Relaxed structures: IrRh7

One point defect at a time was put into IrRh7: Rh vacancy (next to 2 Ir and 10 Rh); Ir vacancy. The perfect cell has 32 atoms. Its lattice was held, and the atoms relaxed.

IrRh7 (Fm-3m), relaxed in r2SCAN+D3(BJ):
{"group": "Fm-3m", "cell": {"a": 7.579}, "sites": [["Ir", "4b", 0, 0, 0.5], ["Rh", "4a", 0, 0, 0], ["Rh", "24d", 0, 0.25, 0.25]]}

A neutral Rh vacancy (next to 2 Ir and 10 Rh) in IrRh7 (Fm-3m), 32-atom cell, relaxed in r2SCAN:
{"group": "Cmmm", "cell": {"a": 10.762, "b": 10.762, "c": 7.61}, "sites": [["Ir", "4g", 0.25, 0, 0], ["Ir", "4j", 0, 0.2497, 0.5], ["Rh", "2b", 0, 0.5, 0], ["Rh", "2c", 0, 0.5, 0.5], ["Rh", "2d", 0, 0, 0.5], ["Rh", "4e", 0.25, 0.25, 0], ["Rh", "4f", 0.25, 0.25, 0.5], ["Rh", "4h", 0.2498, 0, 0.5], ["Rh", "4i", 0, 0.2478, 0], ["Rh", "16r", 0.1246, 0.1239, 0.2478], ["Rh", "16r", 0.1249, 0.3748, 0.2506]]}

A neutral Rh vacancy (next to 2 Ir and 10 Rh) in IrRh7 (Fm-3m), 32-atom cell, relaxed in PBEsol:
{"group": "Cmmm", "cell": {"a": 10.707, "b": 10.707, "c": 7.571}, "sites": [["Ir", "4g", 0.2497, 0, 0], ["Ir", "4j", 0, 0.2497, 0.5], ["Rh", "2b", 0, 0.5, 0], ["Rh", "2c", 0, 0.5, 0.5], ["Rh", "2d", 0, 0, 0.5], ["Rh", "4e", 0.25, 0.25, 0], ["Rh", "4f", 0.25, 0.25, 0.5], ["Rh", "4h", 0.2498, 0, 0.5], ["Rh", "4i", 0, 0.248, 0], ["Rh", "16r", 0.1246, 0.124, 0.2479], ["Rh", "16r", 0.1249, 0.3748, 0.2504]]}

A neutral Rh vacancy (next to 2 Ir and 10 Rh) in IrRh7 (Fm-3m), 32-atom cell, relaxed in r2SCAN+D3(BJ):
{"group": "Cmmm", "cell": {"a": 10.718, "b": 10.718, "c": 7.579}, "sites": [["Ir", "4g", 0.2496, 0, 0], ["Ir", "4j", 0, 0.2497, 0.5], ["Rh", "2b", 0, 0.5, 0], ["Rh", "2c", 0, 0.5, 0.5], ["Rh", "2d", 0, 0, 0.5], ["Rh", "4e", 0.25, 0.25, 0], ["Rh", "4f", 0.25, 0.25, 0.5], ["Rh", "4h", 0.2498, 0, 0.5], ["Rh", "4i", 0, 0.2476, 0], ["Rh", "16r", 0.1244, 0.1238, 0.2475], ["Rh", "16r", 0.1249, 0.3748, 0.2505]]}

A neutral Ir vacancy in IrRh7 (Fm-3m), 32-atom cell, relaxed in r2SCAN:
{"group": "Pm-3m", "cell": {"a": 7.61}, "sites": [["Ir", "3d", 0, 0, 0.5], ["Rh", "1a", 0, 0, 0], ["Rh", "3c", 0, 0.5, 0.5], ["Rh", "12i", 0, 0.25, 0.25], ["Rh", "12j", 0.2508, 0.2508, 0.5]]}

A neutral Ir vacancy in IrRh7 (Fm-3m), 32-atom cell, relaxed in PBEsol:
{"group": "Pm-3m", "cell": {"a": 7.571}, "sites": [["Ir", "3d", 0, 0, 0.5], ["Rh", "1a", 0, 0, 0], ["Rh", "3c", 0, 0.5, 0.5], ["Rh", "12i", 0, 0.25, 0.25], ["Rh", "12j", 0.2508, 0.2508, 0.5]]}

A neutral Ir vacancy in IrRh7 (Fm-3m), 32-atom cell, relaxed in r2SCAN+D3(BJ):
{"group": "Pm-3m", "cell": {"a": 7.579}, "sites": [["Ir", "3d", 0, 0, 0.5], ["Rh", "1a", 0, 0, 0], ["Rh", "3c", 0, 0.5, 0.5], ["Rh", "12i", 0, 0.25, 0.25], ["Rh", "12j", 0.2511, 0.2511, 0.5]]}
